Computed properties of TaW2S4Se2 (Cm)

The starting structure is that of WS2 (R3m), with 1/3 of the S replaced by Se and 1/3 of the W replaced by Ta in one ordered arrangement.

Structure relaxed by rev-vdW-DF2 in the program VASP.

Computing times, on virtual CPUs of a shared Intel Xeon server
Method | k-points | One run
rev-vdW-DF2 (VASP) | 10×10×10 | not given
r2SCAN+D3(BJ) (VASP) | 10×10×10 | not given
OFR2 (VASP) | 10×10×10 | not given
r2SCAN+D3(BJ) (GPAW) | 10×10×10 | 30 min on 8 CPUs
One run is the wall time to compute the 9-atom cell from scratch, at fixed geometry with those k-points, plus any analysis of its bands, orbitals and charges, which differs between methods.

The formation energy's elemental references include the S8 molecule. The density of states is a broadened average over interpolated bands, and can be 20% or more from the value at the Fermi level itself. The k-mesh alone can make changes of about 3% in the density of states, so its trend here is hardly resolved.

Property | rev-vdW-DF2
Formation energy (eV/atom) | −0.901
Volume per atom (Å³) | 19.19
Density of states at E_F (states/eV per atom) | 0.35

It has no band gap in rev-vdW-DF2, and the states at the Fermi level are mainly W d and Ta d.

The crystal is monoclinic (Cm). Its primitive cell in POSCAR format:
TaW2S4Se2
1.0
0 -3.2715 0
6.2803 1.6358 0.0006
1.2548 1.6358 8.4075
S Se Ta W
4 2 1 2
Direct
0.2281 0.2605 0.1958
0.0049 0.7606 0.2491
0.8892 0.2558 0.5225
0.559 0.2527 0.8652
0.6529 0.7278 0.5781
0.329 0.7339 0.9242
0.3354 0.008 0.6629
0.6683 0.009 0.3276
0.008 0.01 0.0059